Crystal record: FeIr3Rh (Cm)

FeIr3Rh was built from FeIr4 (I4/m) by replacing 25% of the Ir by Rh in an ordered pattern.

Method
r2SCAN: meta-GGA DFT, gave the structure
HSE06: hybrid DFT, relaxed for itself
PBEsol: plane-wave DFT, relaxed for itself

Computing times, on virtual CPUs of a shared AMD EPYC server
Method | k-points | One run
r2SCAN | 12×12×12 | 3.9 min on 4 CPUs
PBEsol | 12×12×12 | 2.7 min on 2 CPUs
HSE06 | 10×10×10 | 2 min on 16 CPUs
PBEsol+DMFT (w2dynamics) | 10×10×10 | not given
One run is the wall time to compute the 5-atom cell from scratch, at fixed geometry with those k-points, plus any analysis of its bands, orbitals and charges, which differs between methods. DMFT's k-points and times are for primitive cells, which can have fewer atoms, and one run covers its bands and all the iterations of its loop.

r2SCAN tends to overstate a metal's moments. HSE06 tends to make a metal's bands too wide and its moments too large, so a GGA is often nearer to measurement. Bulk FeIr3Rh was computed with parallel spins. At its relaxed geometry under PBEsol, the lower of two antiparallel starts ends about 40 meV per magnetic atom lower, so the moment, gap and stability given are not the ground state's. That test may not hold for r2SCAN, which finds much larger moments.

Structure
The crystal is monoclinic (Cm). Its primitive cell in JSON:
{"lattice_angstrom": [[-3.0038, 2.9943, 1.9135], [3.0038, -2.9943, 1.9135], [3.0091, 2.9996, -1.9135]], "species": ["Fe", "Rh", "Ir", "Ir", "Ir"], "fractional": [[0.9997, 0.9996, 0.9993], [0.2, 0.3966, 0.5966], [0.7983, 0.6018, 0.4001], [0.6046, 0.198, 0.8026], [0.3975, 0.804, 0.2014]]}

Stability
At 0 K, r2SCAN finds no imaginary vibration at the zone centre. Its r2SCAN energy of mixing from FeIr4 and FeRh4 in the I4/m structure is −10 meV/atom.

Properties
Formation energy (eV/atom): r2SCAN gives −0.076, HSE06 gives −0.151, PBEsol gives −0.040
Spin moment per atom (μB): r2SCAN gives 0.75, HSE06 gives 0.82, PBEsol gives 0.53
Volume per atom (Å³): r2SCAN gives 13.79, HSE06 gives 13.75, PBEsol gives 13.41
Bulk modulus (GPa): PBEsol gives 307

It has no band gap in r2SCAN. It has none in HSE06 either. The machine-learned potential PET-OMat-S disagrees on the bulk modulus, giving 215 GPa. Dynamical mean-field theory (PBEsol+DMFT in w2dynamics; U = 6.6 eV and J = 0.82 eV on Fe d; U = 4.5 eV and J = 0.67 eV on Rh d) describes the paramagnet at 600 K. Such results depend on U and J. The paramagnet is a metal whose quasiparticles are damped, so its mass enhancement is rough. It has a mass enhancement of 2.5 and unscreened d moments of up to 1.9 μB.